TaScS2 (P-6m2)

This crystal was built from TaInS2 (P-6m2) by replacing In by Sc.

Method
The geometry is from PBE (VASP, 500 eV cutoff) under symmetry constraints. Values from the machine-learned potential PET-OMAD-S follow a separate relaxation.

Computing times, on virtual CPUs of a shared server
Method | k-points | One run
PBE (VASP) | 14×14×5 | 55 s on 1 CPU
TPSS (VASP) | 14×14×5 | 2.6 min on 1 CPU
PET-OMAD-S | n/a | under 1 s on 1 CPU
One run is the wall time to compute the 4-atom cell from scratch, at fixed geometry with those k-points, plus any analysis of its bands, orbitals and charges, which differs between methods.

A machine-learned potential finds that this structure, once disturbed, distorts and gains at least 339 meV per atom. The formation energy's elemental references include the S8 molecule.

Structure
Hexagonal, P-6m2 (No. 187), with a = 3.346 Å, c = 8.279 Å
S 2i (2/3, 1/3, 0.311)
Sc 1e (2/3, 1/3, 0)
Ta 1b (0, 0, 1/2)

Ta has 6 S at 2.49 Å.

Properties
Property | PBE | PET-OMAD-S
Formation energy (eV/atom) | −0.957 | −1.064
Volume per atom (Å³) | 20.07 | 19.29
Highest TO phonon at Γ (cm⁻¹) | 407 | 409

It has no band gap in PBE.

Stability
At 0 K, PBE finds it unstable, with imaginary vibration at the zone centre (down to 53i cm⁻¹).